Computed properties of BeZnCdTe3 (Cc)

BeZnCdTe3 was derived from BeZn2Te3 (Imm2; itself made from ZnTe by substitution) by replacing 50% of the Zn by Cd in an ordered pattern.

The geometry is from PBEsol (our DFT code, 420 eV cutoff) under symmetry constraints. Single-point runs followed with the hybrid HSE06 (VASP). Values from the machine-learned potential PET-OMAD-S follow a separate relaxation.

Computing times, on virtual CPUs of a shared Intel Xeon (Granite Rapids) server
Method | k-points | One run
PBEsol (our DFT code) | 4×4×4 | 4.6 min on 1 CPU
r2SCAN (our DFT code) | 4×4×4 | 1.8 min on 2 CPUs
HSE06 (VASP) | 2×2×2 | not given
PET-OMAD-S | n/a | under 1 s on 1 CPU
One run is the wall time to compute the 12-atom cell from scratch, at fixed geometry with those k-points, plus any analysis of its bands, orbitals and charges, which differs between methods.

Spin-orbit coupling is left out of the properties listed below, though the crystal holds Te.

The crystal is monoclinic, Cc (No. 9), with a = 7.424 Å, b = 12.809 Å, c = 7.409 Å, β = 109.9°. Its sites are Be 4a (0.001, 0.2459, 0.750); Zn 4a (0.001, 0.0872, 0.251); Cd 4a (0.500, 0.0872, 0.746); Te 4a (0.128, 0.6013, 0.144), 4a (0.101, 0.0888, 0.627), 4a (0.144, 0.2412, 0.107). Be has 4 Te at 2.42 to 2.50 Å; Zn has 4 Te at 2.61 to 2.64 Å; Cd has 4 Te at 2.78 to 2.79 Å.

Property | Method and value
Band gap (eV) | PBEsol gives 1.54, HSE06 gives 2.49
Formation energy (eV/atom) | PBEsol gives −0.356, PET-OMAD-S gives −0.358
Volume per atom (Å³) | PBEsol gives 27.61, PET-OMAD-S gives 27.71
Mean static permittivity | PBEsol gives 10.9
Bulk modulus (GPa) | PBEsol gives 50, PET-OMAD-S gives 48
Harmonic-mean electron mass (m_e) | PBEsol gives 0.118

In PBEsol the gap is direct in this ordered cell; the valence edge is mainly Te p.

At 0 K, PBEsol finds no imaginary vibration at the zone centre. Its PBEsol energy of mixing from BeZn2Te3 and BeCd2Te3 in the Imm2 structure is +4 meV/atom.